Relaxed structures: GeGaSbSe

In GeGaSbSe, every Ga atom was replaced by Al or In. Each began in the structure of GeGaSbSe, and the atoms and the lattice relaxed within its symmetry.

GeGaSbSe (P3m1), relaxed in rev-vdW-DF2 (Quantum ESPRESSO):
{"group": "P3m1", "cell": {"a": 4.019, "c": 7.792}, "sites": [["Ga", "1a", 0, 0, 0.9875], ["Ge", "1a", 0, 0, 0.3009], ["Sb", "1b", "1/3", "2/3", 0.463], ["Se", "1c", "2/3", "1/3", 0.8523]]}

GeGaSbSe (P3m1), relaxed in PBEsol+D3(BJ) (GPAW) (doubtful: it relaxed to a cell whose proportions differ from the given one's by over 8%):
{"group": "P3m1", "cell": {"a": 3.972, "c": 7.296}, "sites": [["Ga", "1a", 0, 0, 0.9781], ["Ge", "1a", 0, 0, 0.3094], ["Sb", "1b", "1/3", "2/3", 0.48], ["Se", "1c", "2/3", "1/3", 0.8362]]}

GeGaSbSe (P3m1), relaxed in r2SCAN+rVV10 (VASP):
{"group": "P3m1", "cell": {"a": 3.965, "c": 8.033}, "sites": [["Ga", "1a", 0, 0, 0.9931], ["Ge", "1a", 0, 0, 0.2943], ["Sb", "1b", "1/3", "2/3", 0.453], ["Se", "1c", "2/3", "1/3", 0.8633]]}

GeGaSbSe (P3m1), relaxed in HSE06+D3(BJ) (VASP):
{"group": "P3m1", "cell": {"a": 3.927, "c": 7.793}, "sites": [["Ga", "1a", 0, 0, 0.9891], ["Ge", "1a", 0, 0, 0.2986], ["Sb", "1b", "1/3", "2/3", 0.4612], ["Se", "1c", "2/3", "1/3", 0.8547]]}

GeAlSbSe (P3m1), relaxed in rev-vdW-DF2 (Quantum ESPRESSO):
{"group": "P3m1", "cell": {"a": 3.972, "c": 8.125}, "sites": [["Al", "1a", 0, 0, 0.9922], ["Ge", "1a", 0, 0, 0.2933], ["Sb", "1b", "1/3", "2/3", 0.4531], ["Se", "1c", "2/3", "1/3", 0.8649]]}

GeAlSbSe (P3m1), relaxed in PBEsol+D3(BJ) (GPAW):
{"group": "P3m1", "cell": {"a": 3.914, "c": 7.684}, "sites": [["Al", "1a", 0, 0, 0.9847], ["Ge", "1a", 0, 0, 0.3006], ["Sb", "1b", "1/3", "2/3", 0.468], ["Se", "1c", "2/3", "1/3", 0.8503]]}

GeAlSbSe (P3m1), relaxed in r2SCAN+rVV10 (VASP):
{"group": "P3m1", "cell": {"a": 3.942, "c": 8.237}, "sites": [["Al", "1a", 0, 0, 0.9943], ["Ge", "1a", 0, 0, 0.2902], ["Sb", "1b", "1/3", "2/3", 0.4477], ["Se", "1c", "2/3", "1/3", 0.8714]]}

GeAlSbSe (P3m1), relaxed in HSE06+D3(BJ) (VASP):
{"group": "P3m1", "cell": {"a": 3.899, "c": 7.883}, "sites": [["Al", "1a", 0, 0, 0.9889], ["Ge", "1a", 0, 0, 0.2956], ["Sb", "1b", "1/3", "2/3", 0.4587], ["Se", "1c", "2/3", "1/3", 0.8604]]}

GeInSbSe (P3m1), relaxed in rev-vdW-DF2 (Quantum ESPRESSO) (doubtful: two programs disagree under rev-vdW-DF2):
{"group": "P3m1", "cell": {"a": 4.137, "c": 7.979}, "sites": [["Ge", "1a", 0, 0, 0.3164], ["In", "1a", 0, 0, 0.9861], ["Sb", "1b", "1/3", "2/3", 0.4699], ["Se", "1c", "2/3", "1/3", 0.8312]]}

GeInSbSe (P3m1), relaxed in PBEsol+D3(BJ) (GPAW) (doubtful: it relaxed to a cell whose proportions differ from the given one's by over 8%):
{"group": "P3m1", "cell": {"a": 4.076, "c": 7.485}, "sites": [["Ge", "1a", 0, 0, 0.324], ["In", "1a", 0, 0, 0.9787], ["Sb", "1b", "1/3", "2/3", 0.4848], ["Se", "1c", "2/3", "1/3", 0.8161]]}

GeInSbSe (P3m1), relaxed in r2SCAN+rVV10 (VASP):
{"group": "P3m1", "cell": {"a": 4.082, "c": 8.226}, "sites": [["Ge", "1a", 0, 0, 0.3095], ["In", "1a", 0, 0, 0.9919], ["Sb", "1b", "1/3", "2/3", 0.4596], ["Se", "1c", "2/3", "1/3", 0.8426]]}

GeInSbSe (P3m1), relaxed in HSE06+D3(BJ) (VASP):
{"group": "P3m1", "cell": {"a": 4.035, "c": 7.887}, "sites": [["Ge", "1a", 0, 0, 0.315], ["In", "1a", 0, 0, 0.9868], ["Sb", "1b", "1/3", "2/3", 0.4707], ["Se", "1c", "2/3", "1/3", 0.8312]]}

GeInSbSe (P3m1), held on the lattice of GeGaSbSe, relaxed in r2SCAN+D3(BJ) (VASP):
{"group": "P3m1", "cell": {"a": 3.957, "c": 8.043}, "sites": [["Ge", "1a", 0, 0, 0.3118], ["In", "1a", 0, 0, 0.9911], ["Sb", "1b", "1/3", "2/3", 0.4689], ["Se", "1c", "2/3", "1/3", 0.8318]]}

GeInSbSe (P3m1), held on the lattice of GeGaSbSe, relaxed in rev-vdW-DF2 (Quantum ESPRESSO):
{"group": "P3m1", "cell": {"a": 4.019, "c": 7.793}, "sites": [["Ge", "1a", 0, 0, 0.3188], ["In", "1a", 0, 0, 0.9853], ["Sb", "1b", "1/3", "2/3", 0.4792], ["Se", "1c", "2/3", "1/3", 0.8202]]}

GeInSbSe (P3m1), held on the lattice of GeGaSbSe, relaxed in PBEsol+D3(BJ) (GPAW) (doubtful: it relaxed to a cell whose proportions differ from the given one's by over 8%):
{"group": "P3m1", "cell": {"a": 3.971, "c": 7.297}, "sites": [["Ge", "1a", 0, 0, 0.3257], ["In", "1a", 0, 0, 0.9783], ["Sb", "1b", "1/3", "2/3", 0.4926], ["Se", "1c", "2/3", "1/3", 0.807]]}

GeInSbSe (P3m1), held on the lattice of GeGaSbSe, relaxed in r2SCAN+rVV10 (VASP):
{"group": "P3m1", "cell": {"a": 3.965, "c": 8.034}, "sites": [["Ge", "1a", 0, 0, 0.3121], ["In", "1a", 0, 0, 0.9906], ["Sb", "1b", "1/3", "2/3", 0.4697], ["Se", "1c", "2/3", "1/3", 0.8311]]}

GeInSbSe (P3m1), held on the lattice of GeGaSbSe, relaxed in HSE06+D3(BJ) (VASP):
{"group": "P3m1", "cell": {"a": 3.919, "c": 7.775}, "sites": [["Ge", "1a", 0, 0, 0.3157], ["In", "1a", 0, 0, 0.9872], ["Sb", "1b", "1/3", "2/3", 0.4773], ["Se", "1c", "2/3", "1/3", 0.8233]]}
